Computed properties of V4TiC5 (R-3m)

V4TiC5 was modelled from Ta4TiC5 (R-3m; itself made from TaC by substitution) by replacing Ta by V.

Structure relaxed by r2SCAN in a DFT program. Relaxed separately: the hybrid HSE06, PBEsol and the machine-learned potential PET-OMat-S.

Computing times, on virtual CPUs of a shared AMD EPYC server
Method | k-points | One run
r2SCAN | 10×10×10 | 64 s on 1 CPU
PBEsol | 10×10×10 | 47 s on 1 CPU
r2SCAN+rVV10 | 10×10×10 | 62 s on 1 CPU
HSE06 | 10×10×10 | 27 s on 12 CPUs
PET-OMat-S | n/a | under 1 s on 1 CPU
One run is the wall time to compute the 10-atom cell from scratch, at fixed geometry with those k-points, plus any analysis of its bands, orbitals and charges, which differs between methods.

The formation energy's elemental references include diamond-cubic C. HSE06 tends to make a metal's bands too wide and its moments too large, so a GGA is often nearer to measurement. The density of states is a broadened average over interpolated bands, and can be 20% or more from the value at the Fermi level itself.

{"space_group": "R-3m (No. 166, hexagonal axes)", "abc_angstrom": [2.957, 2.957, 36.141], "angles": [90, 90, 120], "sites": [["C", "6c", 0, 0, 0.2981], ["C", "6c", 0, 0, 0.1011], ["C", "3b", 0, 0, 0.5], ["Ti", "3a", 0, 0, 0], ["V", "6c", 0, 0, 0.402], ["V", "6c", 0, 0, 0.2004]]}

Formation energy (eV/atom): r2SCAN gives −0.688, HSE06 gives −0.671, PBEsol gives −0.620, PET-OMat-S gives −0.564
Volume per atom (Å³): r2SCAN gives 9.12, HSE06 gives 8.91, PBEsol gives 8.94, PET-OMat-S gives 9.21
Bulk modulus (GPa): PET-OMat-S gives 288
Density of states at E_F (states/eV per atom): r2SCAN gives 0.37, HSE06 gives 0.23, PBEsol gives 0.39

It has no band gap in r2SCAN, and the states at the Fermi level are mainly V d. It has none in HSE06 either.

At 0 K, PET-OMat-S finds no imaginary vibration in a supercell of 40 atoms.